Relaxed structures: MgZr5In6

In MgZr5In6, one Zr atom in 10 (next to 8 In, 1 Mg and 3 Zr) was replaced by Sc, Ti or Hf. All runs used one cell of 24 atoms, in which the atoms and the lattice relaxed.

MgZr5In6 (P-1), relaxed in r2SCAN:
{"group": "P-1", "cell": {"a": 5.454, "b": 6.276, "c": 8.275, "alpha": 112.27, "beta": 90.07, "gamma": 90.01}, "sites": [["In", "2i", 0.1715, 0.4146, 0.3309], ["In", "2i", 0.1716, 0.9163, 0.3309], ["In", "2i", 0.4999, 0.751, 0], ["Mg", "1a", 0, 0, 0], ["Zr", "1c", 0, 0.5, 0], ["Zr", "2i", 0.3168, 0.8353, 0.6703], ["Zr", "2i", 0.3321, 0.3319, 0.6637]]}

MgZr5In6 (P-1), relaxed in PBEsol:
{"group": "P-1", "cell": {"a": 5.393, "b": 6.215, "c": 8.198, "alpha": 112.26, "beta": 90.16, "gamma": 90.01}, "sites": [["In", "2i", 0.1713, 0.4149, 0.3314], ["In", "2i", 0.1714, 0.9165, 0.3314], ["In", "2i", 0.4999, 0.7506, 0], ["Mg", "1a", 0, 0, 0], ["Zr", "1c", 0, 0.5, 0], ["Zr", "2i", 0.3182, 0.8354, 0.6706], ["Zr", "2i", 0.3319, 0.3321, 0.664]]}

MgZr5In6 (P-1), relaxed in HSE06:
{"group": "P-1", "cell": {"a": 5.455, "b": 6.26, "c": 8.262, "alpha": 67.76, "beta": 89.98, "gamma": 89.99}, "sites": [["In", "2i", 0.1714, 0.585, 0.3314], ["In", "2i", 0.1714, 0.0837, 0.3313], ["In", "2i", 0.4999, 0.2495, 0], ["Mg", "1a", 0, 0, 0], ["Zr", "1c", 0, 0.5, 0], ["Zr", "2i", 0.3165, 0.1645, 0.6706], ["Zr", "2i", 0.3318, 0.6679, 0.6641]]}

Sc substituting for Zr (next to 8 In, 1 Mg and 3 Zr) in MgZr5In6 (P-1), 1 in 10, relaxed in r2SCAN:
24
Lattice="7.6612 -3.1394 0.0366 0.0177 6.2772 5.454 0.0186 -6.278 5.455" pbc="T T T"
Mg 7.656 -3.136 0.038
In 5.122 -1.565 0.966
Sc 2.526 -0.002 1.756
In 0.012 -1.57 2.72
In 7.666 -1.569 2.755
Zr 5.099 0.003 3.678
Zr 5.163 -3.148 3.759
In 2.553 -4.718 4.539
In 2.557 -1.576 4.527
In 2.55 1.567 4.524
Zr 7.667 -6.269 5.484
Mg 0.027 -0.002 5.45
Zr 7.674 -0.008 5.491
In 5.139 -4.706 6.421
In 5.15 -1.587 6.416
In 5.152 1.575 6.415
Zr 2.554 0 7.184
Zr 2.594 -3.124 7.279
Zr 2.607 3.122 7.27
In 7.683 -4.695 8.219
In 0.03 1.554 8.186
Zr 5.128 -0.006 9.093
Zr 5.16 -3.133 9.22
In 2.563 -1.552 9.991

Sc substituting for Zr (next to 8 In, 1 Mg and 3 Zr) in MgZr5In6 (P-1), 1 in 10, relaxed in PBEsol:
24
Lattice="7.5892 -3.1113 0.0419 0.0217 6.2211 5.3928 0.0226 -6.2218 5.3936" pbc="T T T"
Mg 7.585 -3.109 0.044
In 5.073 -1.552 0.958
Sc 2.506 -0.001 1.744
In 0.015 -1.558 2.69
In 7.596 -1.553 2.731
Zr 5.054 0.003 3.641
Zr 5.116 -3.12 3.713
In 2.535 -4.675 4.49
In 2.538 -1.561 4.479
In 2.532 1.554 4.476
Zr 7.599 -6.214 5.428
Mg 0.03 -0.002 5.388
Zr 7.606 -0.008 5.435
In 5.104 -1.572 6.347
In 5.105 1.561 6.346
In 5.093 -4.664 6.351
Zr 2.535 0 7.113
Zr 2.575 -3.097 7.198
Zr 2.586 3.096 7.191
In 7.618 -4.656 8.133
In 0.036 1.543 8.093
Zr 5.086 -0.006 8.999
Zr 5.119 -3.105 9.113
In 2.549 -1.54 9.881

Sc substituting for Zr (next to 8 In, 1 Mg and 3 Zr) in MgZr5In6 (P-1), 1 in 10, relaxed in HSE06:
24
Lattice="7.6525 -3.1319 0.0302 0.0131 6.2622 5.4577 0.0141 -6.263 5.4585" pbc="T T T"
In 5.114 -1.56 0.96
Sc 2.518 -0.002 1.758
In 0.008 -1.569 2.723
In 7.653 -1.561 2.751
Zr 5.093 0.003 3.679
Zr 5.159 -3.14 3.758
In 2.55 -4.704 4.538
In 2.554 -1.575 4.532
In 2.546 1.567 4.528
Zr 7.651 -6.255 5.479
Mg 0.023 0 5.454
Zr 7.658 -0.007 5.489
Mg 7.658 3.132 5.487
In 5.127 -4.695 6.419
In 5.136 -1.583 6.417
In 5.137 1.571 6.416
Zr 2.542 0.001 7.187
Zr 2.583 -3.118 7.28
Zr 2.596 3.116 7.27
In 7.667 -4.685 8.217
In 0.023 1.551 8.192
Zr 5.12 -0.007 9.093
Zr 5.151 -3.127 9.224
In 2.555 -1.551 9.993

Ti substituting for Zr (next to 8 In, 1 Mg and 3 Zr) in MgZr5In6 (P-1), 1 in 10, relaxed in r2SCAN:
24
Lattice="7.6288 -3.1254 0.0029 -0.0072 6.2466 5.4386 -0.0042 -6.2477 5.4398" pbc="T T T"
Mg 0.036 0.004 0.03
In 5.079 -1.544 0.928
Ti 2.514 0.002 1.741
Zr 2.565 -3.084 1.814
In 0.024 -1.531 2.71
In 0.008 1.542 2.713
Zr 5.012 -0.002 3.605
Zr 5.118 -3.13 3.712
In 2.536 -4.713 4.535
In 2.514 -1.55 4.5
In 2.507 1.549 4.499
Zr 7.622 -6.243 5.431
Zr 7.603 -0.009 5.435
Mg 7.613 -3.13 5.46
In 5.068 -4.705 6.369
In 5.087 -1.58 6.363
In 5.093 1.575 6.362
Zr 2.512 -0.003 7.167
Zr 2.558 -3.165 7.256
In -0.007 -1.565 8.165
In 0.007 1.553 8.163
Zr 5.077 -0.001 9.039
Zr 5.116 -3.121 9.161
In 2.523 -1.539 9.974

Ti substituting for Zr (next to 8 In, 1 Mg and 3 Zr) in MgZr5In6 (P-1), 1 in 10, relaxed in PBEsol:
24
Lattice="7.5591 -3.0975 0.012 -0.0012 6.1896 5.3768 0.0027 -6.1908 5.3783" pbc="T T T"
Mg 0.032 0.004 0.025
In 5.029 -1.53 0.922
Ti 2.488 0.001 1.736
Zr 2.542 -3.06 1.796
In 0.029 -1.519 2.679
In 0.012 1.53 2.682
Zr 4.977 -0.003 3.572
Zr 5.079 -3.103 3.668
In 2.522 -4.67 4.489
In 2.5 -1.535 4.452
In 2.493 1.533 4.451
Zr 7.558 -6.186 5.38
Mg 7.55 -3.103 5.407
Zr 7.54 -0.01 5.384
In 5.025 -4.663 6.303
In 5.045 -1.566 6.296
In 5.051 1.561 6.294
Zr 2.495 -0.003 7.098
Zr 2.54 -3.133 7.175
In 0.003 -1.553 8.073
In 0.017 1.541 8.071
Zr 5.046 -0.001 8.943
Zr 5.08 -3.092 9.052
In 2.516 -1.525 9.866

Ti substituting for Zr (next to 8 In, 1 Mg and 3 Zr) in MgZr5In6 (P-1), 1 in 10, relaxed in HSE06:
24
Lattice="7.6161 -3.1197 -0.0032 -0.0118 6.2346 5.4412 -0.0085 -6.2362 5.443" pbc="T T T"
Mg 0.04 0.004 0.034
In 5.071 -1.543 0.925
Ti 2.508 0.002 1.734
Zr 2.555 -3.07 1.812
In 0.016 -1.533 2.711
In 0 1.547 2.714
Zr 4.997 0 3.602
Zr 5.106 -3.126 3.712
In 2.528 -4.701 4.532
In 2.511 -1.552 4.506
In 2.503 1.553 4.504
Zr -0.008 -3.111 5.43
Zr 7.585 -0.01 5.436
Mg 7.598 -3.124 5.454
In 5.056 -4.695 6.368
In 5.072 -1.578 6.362
In 5.077 1.571 6.36
Zr 2.501 -0.003 7.163
Zr 2.547 -3.169 7.256
In -0.012 -1.565 8.17
In 0.002 1.55 8.169
Zr 5.062 -0.005 9.042
Zr 5.103 -3.116 9.166
In 2.51 -1.542 9.972

Hf substituting for Zr (next to 8 In, 1 Mg and 3 Zr) in MgZr5In6 (P-1), 1 in 10, relaxed in r2SCAN:
24
Lattice="7.6528 -3.1337 0.0105 -0.0011 6.2651 5.4527 0.0004 -6.2661 5.4538" pbc="T T T"
Mg 0.002 0.001 0.001
In 5.115 -1.565 0.939
Hf 2.526 0.001 1.74
Zr 2.576 -3.118 1.819
In 0.006 -1.554 2.723
In 0.001 1.557 2.724
Zr 5.06 -0.001 3.638
Zr 5.136 -3.139 3.734
In 2.537 -4.712 4.529
In 2.533 -1.562 4.525
In 2.529 1.562 4.524
Zr 7.651 -6.265 5.458
Mg -0.001 -0.001 5.461
Zr 7.64 -0.003 5.46
In 5.116 -4.702 6.394
In 5.116 -1.577 6.392
In 5.116 1.574 6.391
Zr 2.524 -0.001 7.187
Zr 2.577 -3.148 7.272
In 0 -1.566 8.181
In 0.005 1.56 8.18
Zr 5.087 -0.002 9.087
Zr 5.134 -3.13 9.188
In 2.533 -1.556 9.982

Hf substituting for Zr (next to 8 In, 1 Mg and 3 Zr) in MgZr5In6 (P-1), 1 in 10, relaxed in PBEsol:
24
Lattice="7.5838 -3.1052 0.0187 0.0049 6.2083 5.3929 0.0063 -6.2089 5.3936" pbc="T T T"
Mg 0.001 0 0.001
In 5.069 -1.552 0.935
Hf 2.504 0.001 1.731
Zr 2.552 -3.09 1.801
In 0.007 -1.543 2.693
In 0.003 1.547 2.695
Zr 5.022 0 3.606
Zr 5.095 -3.111 3.693
In 2.522 -4.668 4.48
In 2.519 -1.549 4.479
In 2.515 1.549 4.479
Zr 7.588 -6.208 5.406
Mg 0.006 -0.001 5.399
Zr 7.577 -0.003 5.408
In 5.076 -4.658 6.329
In 5.074 -1.562 6.327
In 5.073 1.559 6.326
Zr 2.508 -0.001 7.118
Zr 2.559 -3.119 7.193
In 0.009 -1.553 8.091
In 0.014 1.548 8.09
Zr 5.053 -0.002 8.995
Zr 5.099 -3.101 9.086
In 2.524 -1.543 9.874

Hf substituting for Zr (next to 8 In, 1 Mg and 3 Zr) in MgZr5In6 (P-1), 1 in 10, relaxed in HSE06:
24
Lattice="7.6441 -3.1284 0.0055 -0.0044 6.255 5.4543 -0.0034 -6.256 5.4554" pbc="T T T"
In 5.108 -1.563 0.936
Hf 2.52 0.001 1.738
Zr 2.569 -3.116 1.817
In 0.001 -1.556 2.724
In 7.641 -1.568 2.731
Zr 5.056 0 3.639
Zr 5.13 -3.135 3.735
In 2.534 -4.702 4.527
In 2.531 -1.562 4.526
In 2.527 1.563 4.526
Zr 7.639 -6.255 5.454
Mg -0.002 -0.001 5.461
Zr 7.627 -0.003 5.457
In 5.106 -4.694 6.392
In 5.105 -1.573 6.39
In 5.103 1.57 6.389
Zr 2.515 -0.001 7.186
Zr 2.567 -3.14 7.269
In -0.005 -1.565 8.184
In -0.001 1.559 8.183
Zr 5.078 -0.002 9.087
Zr 5.124 -3.125 9.19
In 2.525 -1.557 9.981
Mg 7.635 -3.129 10.914
